Relaxed structures from a DFT study of interstitial As in Si2ON2 (Cmc21)

They can include metastable forms and reference structures, such as a clean host or a free molecule. Learned potentials proposed many of the starting structures, and made any amorphous part.

A periodic cell (AsN32O16Si32, charge -2, atomic moments summing to 0.7 μB), relaxed in r2SCAN:
81
Lattice="8.8846 -5.5009 0 -8.8846 -5.5009 0 0 -5.5009 -9.712" pbc="T T T"
Si -2.807 -12.896 -9.698
Si 2.872 -12.896 -9.698
Si -7.263 -10.149 -9.709
Si -1.55 -10.13 -9.694
Si 1.615 -10.13 -9.694
Si 7.328 -10.149 -9.709
O 0.033 -15.365 -9.485
O -4.386 -12.602 -9.497
O 4.452 -12.603 -9.497
O 0.033 -9.828 -9.47
N -6.802 -11.623 -8.97
N 6.868 -11.623 -8.97
N -2.435 -14.389 -8.937
N 2.501 -14.389 -8.937
N -1.922 -11.636 -8.931
N 1.987 -11.636 -8.931
N -2.451 -8.881 -8.932
N 2.517 -8.881 -8.932
O 0.033 -6.788 -7.533
Si -1.547 -11.792 -7.264
Si 1.611 -11.792 -7.265
Si -6.002 -9.061 -7.265
Si 6.067 -9.061 -7.265
Si -2.827 -9.024 -7.26
Si 2.892 -9.024 -7.26
Si -1.503 -6.31 -7.321
Si 1.57 -6.311 -7.322
O 0.032 -12.068 -7.051
O -4.407 -9.326 -7.048
O 4.472 -9.327 -7.048
N -6.908 -10.317 -6.567
N 6.973 -10.317 -6.567
N -2.445 -13.044 -6.527
N 2.508 -13.044 -6.527
N -1.931 -10.287 -6.505
N 1.995 -10.288 -6.506
N -2.408 -7.537 -6.499
N 2.475 -7.537 -6.499
O 0.032 -5.752 -5.257
Si -5.999 -7.432 -4.852
Si 6.064 -7.432 -4.851
Si -1.328 -4.788 -4.903
Si 1.392 -4.788 -4.903
Si -1.553 -10.142 -4.833
Si 1.618 -10.142 -4.833
Si -2.85 -7.369 -4.838
Si 2.915 -7.37 -4.838
O -4.43 -7.067 -4.686
O 4.495 -7.069 -4.681
O 0.033 -9.83 -4.604
N -1.936 -11.646 -4.076
N 2.001 -11.646 -4.077
N -6.234 -8.966 -4.138
N 6.3 -8.967 -4.138
N -2.473 -8.894 -4.085
N 2.539 -8.895 -4.086
N -2.09 -6.113 -4.006
N 2.154 -6.114 -4.007
As 0.032 -3.152 -4.009
Si -2.841 -3.56 -2.454
Si 2.906 -3.56 -2.454
Si -2.836 -9.026 -2.41
Si 2.901 -9.026 -2.411
Si -7.276 -6.28 -2.408
Si -1.56 -6.266 -2.418
Si 1.624 -6.266 -2.418
Si 7.341 -6.28 -2.407
O 0.032 -6.562 -2.22
O -4.402 -9.32 -2.132
O 4.467 -9.319 -2.131
O 0.033 -11.92 -2.046
N -1.956 -10.281 -1.66
N 2.021 -10.281 -1.66
N -6.376 -7.55 -1.676
N 6.442 -7.551 -1.676
N -2.41 -7.546 -1.638
N 2.475 -7.546 -1.639
N -1.971 -4.793 -1.62
N 2.036 -4.793 -1.621
Si -2.853 -1.893 -0.013
Si 2.919 -1.894 -0.013

A periodic cell (AsN32O16Si32, charge -2, atomic moments summing to 0.6 μB), relaxed in r2SCAN:
81
Lattice="8.8846 -5.5009 0 -8.8846 -5.5009 0 0 -5.5009 -9.712" pbc="T T T"
Si -1.59 -10.196 -9.709
Si 1.58 -10.196 -9.709
O -4.471 -12.6 -9.535
O 4.462 -12.598 -9.536
O -0.005 -9.888 -9.483
N -2.569 -14.459 -9.014
N 2.561 -14.458 -9.014
N -6.938 -11.671 -8.965
N -2.022 -11.652 -8.958
N 2.013 -11.652 -8.958
N 6.929 -11.671 -8.965
N -2.474 -8.913 -8.979
N 2.464 -8.913 -8.978
As -0.004 -13.686 -7.798
Si -6.002 -9.05 -7.303
Si -2.855 -9.107 -7.307
Si 2.846 -9.107 -7.307
Si 5.994 -9.049 -7.303
Si -1.598 -6.312 -7.292
Si 1.587 -6.312 -7.292
Si -1.43 -11.962 -7.243
Si 1.422 -11.962 -7.243
O -4.43 -9.412 -7.102
O 4.42 -9.408 -7.101
O -0.005 -6.579 -7.055
N -1.961 -10.336 -6.572
N 1.952 -10.338 -6.572
N -2.66 -13.032 -6.521
N 2.652 -13.032 -6.522
N -6.852 -10.341 -6.517
N 6.842 -10.341 -6.518
N -2.491 -7.578 -6.545
N 2.481 -7.578 -6.544
O -0.004 -11.724 -6.245
Si -1.531 -10.2 -4.924
Si 1.522 -10.2 -4.924
Si -5.966 -7.41 -4.861
Si -2.844 -7.441 -4.867
Si 2.834 -7.442 -4.868
Si 5.958 -7.41 -4.86
Si -1.587 -4.67 -4.879
Si 1.578 -4.67 -4.878
O -0.004 -4.355 -4.66
O -0.004 -9.756 -4.517
O -4.4 -7.112 -4.525
O 4.391 -7.113 -4.526
N -1.988 -11.675 -4.122
N 1.979 -11.676 -4.122
N -2.491 -8.954 -4.135
N 2.481 -8.955 -4.135
N -6.406 -8.923 -4.113
N 6.397 -8.923 -4.113
N -1.921 -6.187 -4.116
N 1.912 -6.188 -4.116
Si -2.898 -9.078 -2.475
Si 2.888 -9.078 -2.475
Si -7.303 -6.311 -2.472
Si 7.294 -6.311 -2.472
Si -1.574 -6.335 -2.44
Si 1.564 -6.335 -2.44
Si -2.841 -3.572 -2.444
Si 2.832 -3.572 -2.444
O -0.005 -12.09 -2.257
O -4.477 -9.37 -2.22
O 4.467 -9.37 -2.221
O -0.005 -6.665 -2.179
N -2.047 -10.344 -1.704
N 2.038 -10.345 -1.705
N -6.442 -7.576 -1.687
N -2.505 -7.576 -1.7
N 2.494 -7.576 -1.701
N 6.432 -7.576 -1.687
N -1.939 -4.823 -1.69
N 1.929 -4.823 -1.69
O -0.004 -9.994 -0.097
Si -7.278 -4.679 -0.057
Si 7.27 -4.679 -0.057
Si -2.884 -7.406 -0.017
Si 2.875 -7.406 -0.017
Si -2.851 -1.922 -0.022
Si 2.841 -1.922 -0.022

A periodic cell (AsN32O16Si32, charge -3), relaxed in r2SCAN:
81
Lattice="8.8846 -5.5009 0 -8.8846 -5.5009 0 0 -5.5009 -9.712" pbc="T T T"
Si -2.871 -12.876 -9.699
Si 2.839 -12.905 -9.692
Si -7.347 -10.144 -9.711
Si 1.593 -10.145 -9.684
Si 7.26 -10.139 -9.686
Si -2.87 -7.4 -9.695
Si 2.833 -7.378 -9.695
O -0.044 -15.355 -9.476
O -4.461 -12.591 -9.495
O 0.013 -9.862 -9.473
O 4.427 -12.624 -9.443
N 2.364 -14.37 -8.951
N -2.389 -8.864 -8.956
N -2.503 -14.377 -8.915
N -6.926 -11.625 -8.916
N -1.999 -11.621 -8.919
N 1.963 -11.638 -8.925
N 6.891 -11.634 -8.928
N 2.468 -8.88 -8.913
O -4.454 -9.521 -7.585
Si 1.555 -11.808 -7.252
Si -5.982 -9.046 -7.295
Si -2.926 -9.045 -7.304
Si -1.593 -6.303 -7.252
Si -1.629 -11.769 -7.249
Si 2.839 -9.051 -7.242
Si 6.007 -9.048 -7.245
Si 1.593 -6.269 -7.245
O -0.047 -12.058 -7.065
O 4.423 -9.327 -7.05
O 0.009 -6.55 -7.058
N 2.43 -13.073 -6.555
N -2.471 -7.569 -6.558
N -2.509 -13.04 -6.486
N -6.848 -10.301 -6.477
N -2.06 -10.296 -6.481
N 1.933 -10.296 -6.508
N 6.911 -10.292 -6.511
N 2.469 -7.543 -6.483
O -4.467 -8.486 -5.34
Si -5.827 -7.5 -4.888
Si -3.107 -7.503 -4.893
Si 1.513 -10.202 -4.826
Si -1.595 -10.099 -4.829
Si 2.828 -7.405 -4.803
Si 6.021 -7.402 -4.805
Si -1.545 -4.697 -4.83
Si 1.562 -4.602 -4.828
O 0.001 -4.193 -4.759
O -0.033 -9.698 -4.746
O 4.424 -7.108 -4.572
N 1.575 -11.733 -4.13
N -1.942 -11.638 -4.07
N 2.435 -8.911 -4.06
N 6.417 -8.907 -4.063
N -1.609 -6.225 -4.132
N 1.906 -6.141 -4.066
N -6.544 -8.869 -3.994
N -2.382 -8.867 -4
As -4.46 -5.978 -4.039
Si -7.403 -6.305 -2.457
Si -1.516 -6.301 -2.461
Si 2.853 -9.056 -2.4
Si -2.874 -8.985 -2.406
Si 1.578 -6.275 -2.381
Si 7.271 -6.269 -2.384
Si -2.884 -3.551 -2.403
Si 2.836 -3.488 -2.403
O -4.461 -9.27 -2.15
O -0.072 -12.07 -1.998
O 4.427 -9.213 -2.036
O 0.035 -6.574 -1.998
N 1.927 -10.3 -1.662
N 2.482 -7.533 -1.654
N 6.368 -7.527 -1.658
N -1.956 -4.794 -1.665
N -2.035 -10.281 -1.625
N -6.507 -7.532 -1.61
N -2.417 -7.527 -1.615
N 2.001 -4.787 -1.623
Si -1.569 -4.642 -0.003

A periodic cell (AsN32O16Si32, charge -3), relaxed in r2SCAN:
81
Lattice="8.8846 -5.5009 0 -8.8846 -5.5009 0 0 -5.5009 -9.712" pbc="T T T"
Si -2.801 -12.898 -9.7
Si 2.867 -12.897 -9.7
Si -7.264 -10.157 -9.705
Si 7.329 -10.158 -9.705
Si -1.558 -10.131 -9.71
Si 1.623 -10.13 -9.71
O 0.033 -15.375 -9.461
O -4.381 -12.612 -9.494
O 4.448 -12.613 -9.492
O 0.033 -9.845 -9.514
N -6.785 -11.619 -8.963
N 6.852 -11.62 -8.963
N -2.431 -14.39 -8.939
N 2.496 -14.388 -8.939
N -1.924 -11.633 -8.927
N 1.99 -11.632 -8.927
N -2.429 -8.877 -8.93
N 2.495 -8.876 -8.93
O 0.033 -6.784 -7.609
Si -1.552 -11.806 -7.256
Si 1.616 -11.805 -7.257
Si -5.983 -9.06 -7.266
Si 6.048 -9.062 -7.266
Si -2.798 -9.022 -7.259
Si 2.863 -9.021 -7.259
Si -1.488 -6.298 -7.306
Si 1.554 -6.297 -7.307
O 0.032 -12.086 -7.061
O -4.382 -9.306 -7.076
O 4.446 -9.306 -7.074
N -6.862 -10.322 -6.568
N 6.926 -10.323 -6.567
N -2.457 -13.05 -6.523
N 2.522 -13.049 -6.523
N -1.922 -10.296 -6.498
N 1.984 -10.295 -6.499
N -2.36 -7.552 -6.491
N 2.426 -7.551 -6.492
O 0.032 -5.73 -5.363
Si -1.339 -4.749 -4.899
Si 1.403 -4.749 -4.9
Si -1.562 -10.159 -4.819
Si 1.626 -10.158 -4.819
Si 6.002 -7.452 -4.843
Si -5.936 -7.45 -4.844
Si -2.827 -7.358 -4.841
Si 2.893 -7.357 -4.841
O -4.389 -6.952 -4.758
O 4.454 -6.954 -4.755
O 0.032 -9.855 -4.581
N -1.953 -11.666 -4.075
N 2.018 -11.666 -4.076
N -6.008 -8.982 -4.145
N 6.074 -8.985 -4.144
N -2.487 -8.898 -4.08
N 2.55 -8.897 -4.08
N -2.043 -6.126 -4.01
N 2.108 -6.125 -4.011
As 0.033 -3.237 -4.022
Si -2.91 -3.558 -2.469
Si 2.976 -3.557 -2.47
Si -2.813 -9.027 -2.394
Si 2.878 -9.026 -2.394
Si -7.279 -6.306 -2.413
Si 7.344 -6.307 -2.413
Si -1.553 -6.243 -2.418
Si 1.619 -6.241 -2.418
O 0.033 -6.521 -2.163
O 0.033 -11.962 -2.042
O -4.356 -9.318 -2.012
O 4.421 -9.317 -2.012
N -1.918 -10.287 -1.666
N 1.982 -10.287 -1.667
N -6.355 -7.552 -1.676
N 6.421 -7.553 -1.676
N -2.385 -7.54 -1.636
N 2.451 -7.538 -1.636
N -2.015 -4.787 -1.625
N 2.079 -4.785 -1.626
Si -2.854 -1.895 -0.011
Si 2.92 -1.894 -0.012

A periodic cell (AsN64O32Si64, charge -3), relaxed in r2SCAN:
161
Lattice="-8.8846 0 9.712 8.8846 0 9.712 -8.8846 11.0019 0" pbc="T T T"
N -6.488 7.612 0.723
O -4.439 6.928 2.129
Si -2.867 1.945 2.407
Si -5.964 7.432 2.388
Si -7.309 10.171 2.431
O -8.902 9.883 2.63
N -6.408 8.918 3.119
N -1.984 0.693 3.18
N 1.911 0.696 3.173
N -2.489 3.446 3.17
N -6.889 6.193 3.188
O -4.449 7.975 4.372
Si -1.585 0.876 4.844
Si -6.012 3.608 4.842
Si -2.872 3.609 4.841
Si -1.56 6.36 4.85
Si -5.801 8.975 4.793
Si -3.095 8.967 4.788
Si 1.495 0.795 4.863
Si -7.322 6.36 4.851
Si -11.747 9.111 4.86
O -0.054 1.354 5.007
O -8.921 6.609 5.031
O -4.442 3.957 5.072
N -6.327 2.086 5.601
N -2.556 2.087 5.6
N 2.444 2.068 5.621
N -6.95 4.828 5.598
N -1.933 4.828 5.597
N -7.326 10.269 5.551
N -10.809 10.355 5.612
N -6.571 7.615 5.673
N -2.319 7.613 5.669
As -4.44 10.49 5.674
Si -7.391 10.17 7.223
Si -6.005 1.948 7.28
Si -2.878 1.948 7.279
Si 2.864 1.923 7.279
Si -10.439 4.689 7.27
Si -7.284 4.706 7.275
Si -1.599 4.707 7.274
Si 1.556 4.69 7.272
Si -11.759 7.439 7.282
Si -6.033 7.487 7.258
Si -2.851 7.487 7.257
Si -10.471 10.2 7.299
O -8.861 4.39 7.514
O -0.022 4.391 7.514
O -4.442 7.191 7.494
O -4.441 1.615 7.554
O 4.443 1.822 7.648
O -8.942 9.873 7.697
N -6.926 0.716 8.034
N -1.957 0.717 8.034
N 1.948 0.676 8.025
N 2.443 3.443 8.037
N -6.378 3.451 8.035
N -2.504 3.451 8.034
N -10.802 6.208 8.016
N -2.003 6.186 8.048
N 1.922 6.208 8.018
N -11.442 8.967 8.013
N -6.878 6.184 8.05
N -6.483 8.941 8.06
N -2.401 8.941 8.059
Si -7.317 0.843 9.708
Si -1.565 0.844 9.708
Si 1.581 0.834 9.687
Si 7.305 0.834 9.686
Si -11.746 3.598 9.689
Si -6.013 3.584 9.712
Si -2.868 3.585 9.711
Si 2.863 3.598 9.691
Si -10.424 6.349 9.692
Si -7.269 6.338 9.703
Si -1.612 6.34 9.702
Si 1.544 6.35 9.695
Si -14.909 9.09 9.713
Si -11.742 9.091 9.711
Si -6.025 9.102 9.684
Si -2.858 9.103 9.683
O -8.892 1.172 9.942
O 0.009 1.173 9.94
O 4.443 3.917 9.922
O -8.845 6.626 9.933
O -0.036 6.629 9.933
O -4.442 9.41 9.906
O -4.441 3.908 9.95
O -13.325 9.372 9.971
N -11.275 7.612 10.431
N -6.397 2.086 10.466
N -2.485 2.086 10.465
N 2.492 2.089 10.452
N 6.395 2.09 10.452
N -10.828 4.843 10.453
N -6.917 4.83 10.473
N -1.964 4.831 10.472
N 1.946 4.843 10.454
N -6.373 7.591 10.472
N -2.51 7.592 10.471
N -15.819 10.348 10.454
N -10.832 10.349 10.454
N -6.913 10.348 10.473
N -1.972 10.35 10.472
Si -6.029 1.916 12.147
Si -2.854 1.916 12.146
Si 2.869 1.944 12.119
Si -10.47 4.71 12.132
Si -7.304 4.683 12.14
Si -1.578 4.684 12.139
Si 1.589 4.71 12.133
Si -11.797 7.43 12.093
Si -6.012 7.45 12.138
Si -2.873 7.451 12.137
Si -10.462 10.171 12.145
Si -7.301 10.198 12.133
Si -1.584 10.199 12.132
O -4.441 1.639 12.34
O -8.868 9.882 12.344
O 4.443 1.637 12.353
O -8.888 4.398 12.367
O 0.006 4.402 12.368
O -4.442 7.139 12.397
N -11.364 8.916 12.829
N -1.911 0.696 12.885
N 1.987 0.691 12.893
N -6.399 3.434 12.898
N -2.483 3.434 12.897
N 2.49 3.445 12.883
N -10.872 6.194 12.897
N -6.902 6.187 12.887
N -1.983 6.188 12.886
N -6.386 8.953 12.901
N -2.5 8.954 12.9
Si -1.492 0.795 14.575
Si 1.587 0.875 14.557
Si -6.024 3.549 14.574
Si -2.858 3.549 14.573
Si -7.277 6.329 14.556
Si -1.607 6.33 14.554
Si -6.022 9.111 14.573
O 0.057 1.356 14.715
O -8.847 6.61 14.747
O -4.441 3.858 14.8
O -4.442 9.445 14.812
N -2.442 2.068 15.332
N -6.91 4.829 15.322
N -1.973 4.829 15.321
N -6.371 7.589 15.317
N -2.512 7.589 15.316
N -10.439 10.271 15.264
N -6.96 10.354 15.325
Si -10.376 10.171 16.934
Si -2.862 1.923 16.99
Si -6.008 7.439 16.995
Si -7.297 10.199 17.013
O -4.441 7.064 17.23
O -8.826 9.871 17.411
N -1.945 0.677 17.736
N -2.442 3.444 17.748
N -6.325 8.967 17.726

A periodic cell (AsN64O32Si64, charge -1), relaxed in r2SCAN:
161
Lattice="-8.8846 0 9.712 8.8846 0 9.712 -8.8846 11.0019 0" pbc="T T T"
N -6.39 7.57 0.752
Si -2.913 1.934 2.436
Si -1.523 4.564 2.424
Si -6.016 7.419 2.425
Si -7.299 10.187 2.435
O -4.446 7.101 2.658
O -8.885 9.923 2.69
N -2.053 0.648 3.208
N 2.053 0.648 3.209
N -2.662 3.465 3.2
N -6.942 6.181 3.186
N -6.403 8.92 3.181
Si -1.587 0.83 4.849
Si 1.587 0.829 4.849
Si -1.559 6.307 4.817
Si -6.04 3.576 4.873
Si -2.922 3.589 4.873
Si -7.316 6.333 4.859
Si -11.754 9.08 4.851
Si -6.016 9.08 4.851
O 0 1.121 5.074
O -8.884 6.687 5.092
O -4.441 9.4 5.09
O -4.486 3.902 5.199
N -6.4 2.058 5.612
N -2.5 2.074 5.615
N 2.5 2.074 5.615
N -6.98 4.816 5.613
N -1.979 4.825 5.613
N -6.381 7.569 5.608
N -2.495 7.555 5.594
N -10.829 10.318 5.613
N -6.94 10.318 5.613
Si -6.008 1.927 7.282
Si -2.862 1.925 7.284
Si 2.862 1.925 7.284
Si -10.453 4.679 7.297
Si -7.317 4.679 7.297
Si -1.574 4.677 7.269
Si 1.575 4.677 7.269
Si -11.757 7.426 7.282
Si -6.012 7.426 7.282
Si -2.863 7.415 7.267
Si -10.458 10.172 7.282
Si -7.312 10.172 7.282
Si -1.575 10.169 7.275
O -4.436 1.599 7.527
O 4.436 1.599 7.528
O 0 4.359 7.504
O -4.438 7.099 7.522
O -8.885 9.842 7.534
O -8.885 4.342 7.561
N -6.929 0.675 8.03
N -1.939 0.681 8.037
N 1.939 0.681 8.037
N -6.378 3.437 8.036
N -2.477 3.428 8.04
N 2.477 3.429 8.04
N -10.82 6.197 8.032
N -6.95 6.197 8.032
N -1.943 6.181 8.039
N 1.943 6.181 8.039
N -11.395 8.941 8.034
N -6.374 8.941 8.034
N -2.492 8.925 8.032
Si -7.282 0.834 9.701
Si -1.571 0.826 9.709
Si 1.571 0.826 9.709
Si 7.282 0.834 9.7
Si -11.783 3.596 9.712
Si -5.986 3.595 9.712
Si -2.842 3.578 9.71
Si 2.842 3.578 9.71
Si -10.472 6.331 9.72
Si -7.297 6.33 9.72
Si -1.57 6.33 9.708
Si 1.57 6.33 9.708
Si -14.91 9.078 9.706
Si -11.765 9.088 9.709
Si -6.005 9.088 9.709
Si -2.859 9.078 9.706
O -8.885 1.197 9.901
O -4.408 3.902 9.938
O 4.408 3.903 9.939
O -13.34 9.418 9.949
O -4.429 9.418 9.949
O 0 1.141 9.954
O -8.885 6.612 9.968
O 0 6.67 9.952
N -6.308 2.047 10.442
N 6.308 2.047 10.442
N -2.468 2.076 10.471
N 2.468 2.077 10.471
N -1.924 4.821 10.47
N 1.924 4.821 10.47
N -10.93 4.871 10.469
N -6.84 4.871 10.469
N -11.382 7.593 10.458
N -6.388 7.593 10.458
N -2.494 7.57 10.464
N -15.847 10.318 10.46
N -10.838 10.326 10.464
N -6.931 10.326 10.464
N -1.922 10.319 10.46
As -8.884 2.795 11.783
Si -5.971 1.934 12.148
Si -2.843 1.919 12.142
Si 2.843 1.919 12.142
Si -7.361 4.564 12.136
Si -1.57 4.674 12.146
Si 1.57 4.674 12.146
Si -11.747 7.397 12.13
Si -6.022 7.397 12.13
Si -2.868 7.419 12.136
Si -10.457 10.161 12.135
Si -7.313 10.161 12.135
Si -1.585 10.188 12.147
O -4.4 1.563 12.37
O 4.4 1.564 12.37
O 0 4.347 12.399
O -4.438 7.102 12.37
O -8.885 9.821 12.363
N -1.913 0.677 12.892
N 1.913 0.677 12.892
N -2.491 3.431 12.906
N 2.492 3.432 12.906
N -6.222 3.464 12.912
N -10.83 6.158 12.863
N -6.938 6.158 12.864
N -1.942 6.181 12.898
N -11.387 8.924 12.884
N -6.383 8.924 12.884
N -2.481 8.92 12.893
O -8.884 4.557 13.02
Si -7.324 6.307 14.529
Si -1.568 0.814 14.569
Si 1.568 0.814 14.569
Si -5.962 3.588 14.585
Si -2.844 3.576 14.585
Si -1.568 6.333 14.571
Si -11.753 9.061 14.556
Si -6.016 9.062 14.556
O 0 1.139 14.835
O -8.884 6.667 14.845
O -4.443 9.4 14.802
O -4.398 3.902 14.911
N -2.484 2.058 15.325
N -6.905 4.825 15.326
N -1.905 4.817 15.325
N -6.39 7.556 15.306
N -2.504 7.569 15.32
N -10.831 10.307 15.315
N -6.939 10.306 15.315
Si -2.877 1.927 16.994
Si -6.021 7.415 16.979
Si -7.31 10.169 16.987
O -4.446 7.1 17.234
O -8.885 9.859 17.237
N -1.956 0.675 17.742
N -2.507 3.437 17.748
N -6.393 8.926 17.744

A periodic cell (AsN64O32Si64, charge +1), relaxed in r2SCAN:
161
Lattice="-8.8846 0 9.712 8.8846 0 9.712 -8.8846 11.0019 0" pbc="T T T"
N -2.304 2.131 0.74
N -6.387 7.556 0.751
Si -2.8 1.942 2.444
Si -6.038 7.419 2.427
Si -7.305 10.161 2.431
Si -1.545 4.712 2.511
O -8.884 9.835 2.614
O -4.467 7.113 2.665
N -1.913 0.682 3.182
N 1.927 0.674 3.183
N -2.459 3.438 3.204
N -6.958 6.174 3.175
N -6.4 8.923 3.192
Si -5.996 3.581 4.847
Si -1.562 0.826 4.867
Si 1.571 0.822 4.862
Si -2.852 3.586 4.877
Si -7.309 6.327 4.85
Si -1.568 6.35 4.862
Si -11.748 9.076 4.858
Si -6.016 9.074 4.861
O 0.004 1.161 5.115
O -4.425 3.904 5.098
O -8.88 6.646 5.113
O -4.446 9.411 5.099
N -6.377 2.074 5.606
N -2.498 2.065 5.612
N 2.501 2.064 5.612
N -6.915 4.823 5.598
N -1.922 4.829 5.616
N -6.382 7.563 5.612
N -2.5 7.583 5.614
N -10.82 10.317 5.608
N -6.946 10.314 5.61
Si -6.015 1.927 7.277
Si -2.874 1.921 7.286
Si 2.868 1.916 7.284
Si -7.308 4.678 7.26
Si -1.566 4.673 7.291
Si 1.57 4.673 7.286
Si -11.757 7.42 7.277
Si -6.011 7.418 7.284
Si -2.87 7.421 7.28
Si -10.454 10.171 7.282
Si -7.317 10.169 7.282
Si -1.573 10.156 7.253
O -8.89 4.383 7.428
O -4.448 1.598 7.539
O 4.442 1.581 7.537
O -4.44 7.094 7.535
O -8.886 9.845 7.534
O 0.002 4.335 7.552
N -6.941 0.674 8.029
N -1.946 0.679 8.034
N 1.938 0.679 8.035
N -6.399 3.434 8.037
N -2.517 3.439 8.033
N 2.518 3.436 8.031
N -10.836 6.171 8.043
N -6.931 6.171 8.048
N -1.935 6.187 8.034
N 1.941 6.183 8.037
N -11.373 8.923 8.035
N -6.395 8.924 8.036
N -2.507 8.938 8.032
Si 7.285 0.725 9.661
Si -7.25 0.753 9.697
Si -1.575 0.826 9.707
Si 1.562 0.824 9.706
Si -6.032 3.582 9.706
Si -2.885 3.578 9.707
Si 2.865 3.571 9.706
Si -7.306 6.339 9.714
Si -1.568 6.32 9.706
Si 1.572 6.32 9.709
Si -10.439 6.354 9.699
Si -14.871 9.048 9.707
Si -2.902 9.049 9.7
Si -11.737 9.069 9.707
Si -6.033 9.073 9.707
O -8.877 6.675 9.95
O -4.462 9.393 9.949
O -8.878 0.946 10.006
O -0.006 1.163 9.957
O -4.468 3.897 9.974
O 4.458 3.87 9.987
O 0.002 6.637 9.965
O -13.306 9.384 9.953
As -9.142 3.084 10.323
N -2.519 2.062 10.45
N -6.467 2.079 10.464
N 2.502 2.062 10.451
N -10.75 4.791 10.486
N -7.013 4.798 10.492
N -1.952 4.812 10.458
N 1.956 4.812 10.463
N -11.39 7.548 10.469
N -6.373 7.559 10.473
N -2.49 7.563 10.457
N -15.767 10.294 10.479
N -10.811 10.309 10.458
N -6.955 10.315 10.461
N -2.013 10.306 10.475
Si -6.051 1.927 12.147
Si -2.891 1.924 12.122
Si 2.903 1.924 12.115
Si -1.565 4.662 12.128
Si 1.576 4.658 12.135
Si -11.785 7.439 12.145
Si -5.971 7.447 12.146
Si -2.837 7.425 12.134
Si -10.453 10.18 12.135
Si -7.302 10.182 12.14
Si -1.573 10.165 12.141
Si -7.301 4.725 12.21
O -4.473 1.61 12.341
O 4.503 1.62 12.254
O 0.005 4.314 12.371
O -4.404 7.119 12.375
O -8.878 9.88 12.406
O -8.865 4.671 12.653
N -1.962 0.689 12.879
N 1.991 0.686 12.889
N -6.42 3.429 12.905
N -2.517 3.434 12.876
N 2.533 3.429 12.882
N -10.906 6.2 12.922
N -6.838 6.206 12.928
N -1.911 6.183 12.877
N -11.391 8.945 12.885
N -6.365 8.95 12.891
N -2.482 8.932 12.9
Si -1.569 0.836 14.544
Si -2.886 3.584 14.545
Si 1.583 0.836 14.555
Si -6.03 3.58 14.578
Si -7.304 6.349 14.575
Si -1.565 6.332 14.553
Si -11.76 9.085 14.559
Si -6.004 9.087 14.567
O 0.006 1.158 14.781
O -4.456 3.901 14.802
O -8.879 6.698 14.788
O -4.432 9.414 14.815
N -2.503 2.072 15.302
N -6.953 4.826 15.326
N -1.967 4.828 15.295
N -6.378 7.584 15.332
N -2.496 7.565 15.319
N -10.824 10.326 15.302
N -6.939 10.326 15.314
Si -2.884 1.925 16.964
Si -1.58 4.683 16.954
Si -6.012 7.421 16.997
Si -7.309 10.16 16.981
O -4.441 7.09 17.247
O -8.885 9.85 17.236
N -1.946 0.678 17.721
N -2.542 3.455 17.703
N -6.378 8.933 17.751
Si -2.88 3.605 19.368
